Relaxed structures: Ta5NbN3

One point defect at a time was put into Ta5NbN3: N vacancy; Nb vacancy. The perfect cell has 36 atoms. Its lattice was held, and the atoms relaxed.

A neutral N vacancy in Ta5NbN3 (R3), 36-atom cell, relaxed in r2SCAN:
35
Lattice="0 -6.1595 -4.8928 -5.3343 -3.0797 4.8928 -5.3343 3.0797 -4.8928" pbc="T T T"
Ta -8.002 -4.63 -6.156
Ta -2.682 -4.596 -6.161
Ta -5.336 -0.001 -6.155
Ta -5.339 -3.084 -6.148
N -1.805 -6.158 -4.886
N -4.431 -4.595 -4.882
N -7.1 -3.104 -4.894
N -1.774 -3.095 -4.893
N -7.098 0.025 -4.883
Ta -8.891 -6.156 -3.652
Ta -0.885 -4.627 -3.652
Ta -8.883 -3.061 -3.652
Ta -6.195 -1.544 -3.666
Ta -3.557 -6.163 -3.641
Ta -6.202 -4.606 -3.64
Ta -3.563 -3.058 -3.649
Ta -3.559 -0.018 -3.65
Ta -6.204 1.531 -3.637
Ta -5.331 -6.153 -1.256
Ta -5.332 -3.087 -1.253
Ta -8.016 -1.564 -1.265
Nb -8.016 -4.619 -1.239
Nb -2.638 -4.622 -1.244
Ta -2.665 -1.532 -1.247
Nb -5.346 -0.003 -1.226
N -4.433 -7.675 -0.001
N -4.471 -4.618 0.005
N -7.107 -3.064 0.01
N -9.763 -1.565 0
N -4.432 -1.563 0.017
N -7.142 -0.005 0.006
Ta -6.254 -4.62 1.254
Ta -3.545 -3.095 1.25
Ta -6.224 -1.529 1.251
Nb -5.344 -3.075 3.654

A neutral N vacancy in Ta5NbN3 (R3), 36-atom cell, relaxed in PBEsol:
35
Lattice="0 -6.165 -4.8212 -5.3391 -3.0825 4.8212 -5.3391 3.0825 -4.8212" pbc="T T T"
Ta -8.008 -4.63 -6.05
Ta -2.685 -4.605 -6.054
Ta -5.347 -3.089 -6.062
Ta -5.339 0.003 -6.064
N -1.801 -6.164 -4.816
N -4.438 -4.588 -4.815
N -7.095 -3.096 -4.822
N -1.789 -3.086 -4.821
N -7.094 0.012 -4.816
N -4.436 1.506 -4.82
Ta -8.904 -6.16 -3.613
Ta -3.563 -6.164 -3.603
Ta -6.213 -4.61 -3.6
Ta -0.883 -4.626 -3.613
Ta -8.89 -3.07 -3.613
Ta -3.564 -3.07 -3.591
Ta -6.209 -1.542 -3.608
Ta -3.557 -0.012 -3.591
Ta -6.21 1.535 -3.598
Ta -5.342 -6.16 -1.225
Nb -8.015 -4.626 -1.223
Nb -2.646 -4.623 -1.209
Ta -5.339 -3.085 -1.218
Ta -8.019 -1.564 -1.233
Ta -2.671 -1.539 -1.213
Nb -5.344 -0.004 -1.191
N -4.439 -7.684 -0.004
N -4.47 -4.623 0.003
N -7.129 -3.077 0.006
N -4.438 -1.561 0.015
N -7.142 -0.004 0.003
Ta -6.255 -4.627 1.223
Ta -3.545 -3.095 1.218
Ta -6.231 -1.535 1.218
Nb -5.345 -3.082 3.618

A neutral Nb vacancy in Ta5NbN3 (R3), 36-atom cell, relaxed in r2SCAN:
{"group": "R3", "cell": {"a": 10.669, "c": 14.678}, "sites": [["N", "9b", 0.0003, 0.1715, 0.9984], ["N", "9b", 0.0013, 0.6696, 0.9996], ["N", "9b", 0.0016, 0.1672, 0.667], ["N", "9b", 0.1671, 0.0023, 0.3348], ["Nb", "9b", 0.166, 0.8324, 0.4188], ["Ta", "3a", 0, 0, 0.4194], ["Ta", "3a", 0, 0, 0.7515], ["Ta", "9b", 0.002, 0.3401, 0.9125], ["Ta", "9b", 0.0025, 0.8342, 0.5823], ["Ta", "9b", 0.006, 0.5031, 0.7513], ["Ta", "9b", 0.1619, 0.1604, 0.9175], ["Ta", "9b", 0.1649, 0.6677, 0.9142], ["Ta", "9b", 0.1685, 0.3392, 0.7522]]}

A neutral Nb vacancy in Ta5NbN3 (R3), 36-atom cell, relaxed in PBEsol:
{"group": "R3", "cell": {"a": 10.678, "c": 14.464}, "sites": [["N", "9b", 0.0004, 0.1699, 0.9991], ["N", "9b", 0.0009, 0.6694, 0.9993], ["N", "9b", 0.0015, 0.1676, 0.6673], ["N", "9b", 0.1674, 0.002, 0.3346], ["Nb", "9b", 0.1657, 0.8322, 0.4171], ["Ta", "3a", 0, 0, 0.418], ["Ta", "3a", 0, 0, 0.7502], ["Ta", "9b", 0.0016, 0.339, 0.9136], ["Ta", "9b", 0.0025, 0.8345, 0.5831], ["Ta", "9b", 0.0048, 0.5019, 0.7501], ["Ta", "9b", 0.1621, 0.1604, 0.9181], ["Ta", "9b", 0.1644, 0.6675, 0.9161], ["Ta", "9b", 0.1681, 0.3384, 0.751]]}
